Relaxed structures: Pt3Ag

Films of Pt3Ag with (311) faces were cut to different thicknesses. Each has the bulk's composition, and bare surfaces. The in-plane lattice was held at the bulk's, and all atoms relaxed.

Pt3Ag (Pm-3m), relaxed in r2SCAN+SOC:
{"group": "Pm-3m", "cell": {"a": 3.967}, "sites": [["Ag", "1a", 0, 0, 0], ["Pt", "3c", 0, 0.5, 0.5]]}

The (311) surface of Pt3Ag (Pm-3m), 3.6 Å film, relaxed in r2SCAN:
12
Lattice="5.6104 0 0 -2.8052 9.3038 0 0 0 15.3756" pbc="T T F"
Ag 0 6.908 6.121
Pt 2.805 7.059 6.513
Pt 1.301 2.117 6.826
Pt 4.31 2.117 6.826
Pt 0 4.229 7.688
Ag 2.805 4.229 7.688
Pt -1.403 8.881 7.688
Pt 1.403 8.881 7.688
Pt -1.301 6.341 8.55
Pt 1.301 6.341 8.55
Pt 2.805 1.399 8.863
Ag 0 1.55 9.254

The (311) surface of Pt3Ag (Pm-3m), 3.6 Å film, relaxed in PBEsol:
12
Lattice="5.5713 0 0 -2.7857 9.239 0 0 0 15.3756" pbc="T T F"
Ag 0 6.842 6.177
Pt 2.786 6.987 6.523
Pt 1.304 2.103 6.809
Pt 4.267 2.103 6.809
Pt 0 4.2 7.688
Ag 2.786 4.2 7.688
Pt -1.393 8.819 7.688
Pt 1.393 8.819 7.688
Pt -1.304 6.296 8.567
Pt 1.304 6.296 8.567
Pt 2.786 1.412 8.852
Ag 0 1.557 9.199

The (311) surface of Pt3Ag (Pm-3m), 3.6 Å film, relaxed in r2SCAN+SOC:
12
Lattice="5.6103 0 0 -2.8051 9.3036 0 0 0 15.3756" pbc="T T F"
Ag 0 6.926 6.115
Pt 2.805 7.056 6.508
Pt 1.302 2.114 6.843
Pt 4.308 2.114 6.843
Pt 0 4.229 7.688
Ag 2.805 4.229 7.688
Pt -1.403 8.881 7.688
Pt 1.403 8.881 7.688
Pt -1.302 6.344 8.533
Pt 1.302 6.344 8.533
Pt 2.805 1.402 8.868
Ag 0 1.532 9.26

The (311) surface of Pt3Ag (Pm-3m), 4.8 Å film, relaxed in r2SCAN:
16
Lattice="5.6104 0 0 -2.8052 9.3038 0 0 0 16.5634" pbc="T T F"
Pt 1.326 2.188 6.63
Pt 4.284 2.188 6.63
Ag 0 6.731 6.622
Pt 2.805 7.022 7.014
Ag 2.805 4.395 7.131
Pt -1.342 9.105 7.465
Pt 1.342 9.105 7.465
Pt 0 4.133 7.736
Pt 2.805 1.788 8.827
Pt -1.342 6.119 9.099
Pt 1.342 6.119 9.099
Ag 0 1.526 9.433
Pt 2.805 8.202 9.55
Pt 1.479 3.733 9.933
Pt 4.131 3.733 9.933
Ag 0 8.494 9.942

The (311) surface of Pt3Ag (Pm-3m), 4.8 Å film, relaxed in PBEsol:
16
Lattice="5.5713 0 0 -2.7857 9.239 0 0 0 16.5634" pbc="T T F"
Pt 1.331 2.193 6.624
Pt 4.24 2.193 6.624
Ag 0 6.701 6.702
Pt 2.786 6.945 7.042
Ag 2.786 4.344 7.274
Pt -1.345 9.047 7.419
Pt 1.345 9.047 7.419
Pt 0 4.129 7.731
Pt 2.786 1.75 8.833
Pt -1.345 6.071 9.145
Pt 1.345 6.071 9.145
Ag 0 1.536 9.29
Pt 2.786 8.174 9.521
Pt 1.455 3.686 9.939
Pt 4.117 3.686 9.939
Ag 0 8.418 9.861

The (311) surface of Pt3Ag (Pm-3m), 4.8 Å film, relaxed in r2SCAN+SOC:
16
Lattice="5.6103 0 0 -2.8051 9.3036 0 0 0 16.5634" pbc="T T F"
Pt 1.329 2.191 6.629
Pt 4.282 2.191 6.629
Ag 0 6.747 6.619
Pt 2.805 7.033 7.016
Ag 2.805 4.395 7.163
Pt -1.337 9.111 7.473
Pt 1.337 9.111 7.473
Pt 0 4.146 7.723
Pt 2.805 1.775 8.841
Pt -1.337 6.113 9.09
Pt 1.337 6.113 9.09
Ag 0 1.526 9.401
Pt 2.805 8.191 9.547
Pt 1.476 3.729 9.935
Pt 4.134 3.729 9.935
Ag 0 8.477 9.944

The (311) surface of Pt3Ag (Pm-3m), 5.9 Å film, relaxed in r2SCAN:
20
Lattice="5.6104 0 0 -2.8052 9.3038 0 0 0 17.7513" pbc="T T F"
Ag 0 6.74 6.429
Pt 1.409 2.121 6.611
Pt 4.202 2.121 6.611
Pt 2.805 7.031 6.723
Ag 2.805 4.368 7.34
Pt 0 4.219 7.648
Pt -1.333 8.951 7.682
Pt 1.333 8.951 7.682
Ag 0 1.692 8.876
Pt 2.805 1.692 8.876
Pt -1.403 6.343 8.876
Pt 1.403 6.343 8.876
Pt 1.472 3.736 10.07
Pt 4.138 3.736 10.07
Pt 2.805 8.468 10.103
Ag 0 8.319 10.411
Pt 0 5.656 11.028
Pt 1.409 1.263 11.14
Pt 4.202 1.263 11.14
Ag 2.805 5.946 11.322

The (311) surface of Pt3Ag (Pm-3m), 5.9 Å film, relaxed in PBEsol:
20
Lattice="5.5713 0 0 -2.7857 9.239 0 0 0 17.7513" pbc="T T F"
Ag 0 6.703 6.464
Pt 1.398 2.106 6.623
Pt 4.173 2.106 6.623
Pt 2.786 6.959 6.715
Ag 2.786 4.323 7.393
Pt 0 4.189 7.664
Pt -1.334 8.88 7.696
Pt 1.334 8.88 7.696
Ag 0 1.68 8.876
Pt 2.786 1.68 8.876
Pt -1.393 6.299 8.876
Pt 1.393 6.299 8.876
Pt 1.452 3.719 10.056
Pt 4.119 3.719 10.056
Pt 2.786 8.409 10.087
Ag 0 8.275 10.358
Pt 0 5.64 11.036
Pt 1.398 1.254 11.128
Pt 4.173 1.254 11.128
Ag 2.786 5.895 11.287

The (311) surface of Pt3Ag (Pm-3m), 5.9 Å film, relaxed in r2SCAN+SOC:
20
Lattice="5.6103 0 0 -2.8051 9.3036 0 0 0 17.7513" pbc="T T F"
Ag 0 6.74 6.433
Pt 1.407 2.115 6.613
Pt 4.203 2.115 6.613
Pt 2.805 7.027 6.713
Ag 2.805 4.366 7.348
Pt 0 4.214 7.663
Pt -1.338 8.947 7.677
Pt 1.338 8.947 7.677
Ag 0 1.692 8.876
Pt 2.805 1.692 8.876
Pt -1.403 6.343 8.876
Pt 1.403 6.343 8.876
Pt 1.468 3.739 10.074
Pt 4.143 3.739 10.074
Pt 2.805 8.472 10.089
Ag 0 8.321 10.404
Pt 0 5.66 11.038
Pt 1.407 1.268 11.138
Pt 4.203 1.268 11.138
Ag 2.805 5.947 11.319

The (311) surface of Pt3Ag (Pm-3m), 7.1 Å film, relaxed in r2SCAN:
24
Lattice="5.6104 0 0 -2.8052 9.3038 0 0 0 18.9391" pbc="T T F"
Ag 0 6.77 6.436
Pt 1.361 2.16 6.667
Pt 4.249 2.16 6.667
Pt 2.805 7.008 6.68
Ag 2.805 4.372 7.299
Pt -1.381 8.995 7.591
Pt 1.381 8.995 7.591
Pt 0 4.218 7.749
Pt 2.805 1.766 8.9
Pt -1.423 6.305 8.864
Pt 1.423 6.305 8.864
Ag 0 1.671 9.015
Ag 0 8.478 9.924
Pt 2.805 8.384 10.039
Pt 1.423 3.844 10.076
Pt 4.187 3.844 10.076
Pt 0 5.932 11.19
Pt 1.381 1.154 11.348
Pt 4.229 1.154 11.348
Ag 2.805 5.778 11.64
Pt 2.805 3.141 12.259
Pt -1.361 7.99 12.272
Pt 1.361 7.99 12.272
Ag 0 3.379 12.503

The (311) surface of Pt3Ag (Pm-3m), 7.1 Å film, relaxed in PBEsol:
24
Lattice="5.5713 0 0 -2.7857 9.239 0 0 0 18.9391" pbc="T T F"
Ag 0 6.72 6.473
Pt 1.366 2.129 6.679
Pt 4.206 2.129 6.679
Pt 2.786 6.926 6.691
Ag 2.786 4.317 7.386
Pt -1.376 8.91 7.617
Pt 1.376 8.91 7.617
Pt 0 4.185 7.735
Pt 2.786 1.734 8.913
Pt -1.406 6.265 8.876
Pt 1.406 6.265 8.876
Ag 0 1.664 8.997
Ag 0 8.415 9.942
Pt 2.786 8.345 10.026
Pt 1.406 3.814 10.063
Pt 4.165 3.814 10.063
Pt 0 5.894 11.204
Pt 1.376 1.169 11.322
Pt 4.195 1.169 11.322
Ag 2.786 5.762 11.553
Pt 2.786 3.153 12.248
Pt -1.366 7.95 12.26
Pt 1.366 7.95 12.26
Ag 0 3.359 12.466

The (311) surface of Pt3Ag (Pm-3m), 7.1 Å film, relaxed in r2SCAN+SOC:
24
Lattice="5.6103 0 0 -2.8051 9.3036 0 0 0 18.9391" pbc="T T F"
Ag 0 6.781 6.441
Pt 1.373 2.16 6.668
Pt 4.237 2.16 6.668
Pt 2.805 7.02 6.692
Ag 2.805 4.373 7.312
Pt -1.377 9.006 7.595
Pt 1.377 9.006 7.595
Pt 0 4.219 7.724
Pt 2.805 1.762 8.925
Pt -1.418 6.299 8.863
Pt 1.418 6.299 8.863
Ag 0 1.684 9.008
Ag 0 8.465 9.931
Pt 2.805 8.387 10.014
Pt 1.418 3.851 10.076
Pt 4.193 3.851 10.076
Pt 0 5.93 11.215
Pt 1.377 1.143 11.344
Pt 4.233 1.143 11.344
Ag 2.805 5.776 11.627
Pt 2.805 3.129 12.247
Pt -1.373 7.99 12.271
Pt 1.373 7.99 12.271
Ag 0 3.369 12.498
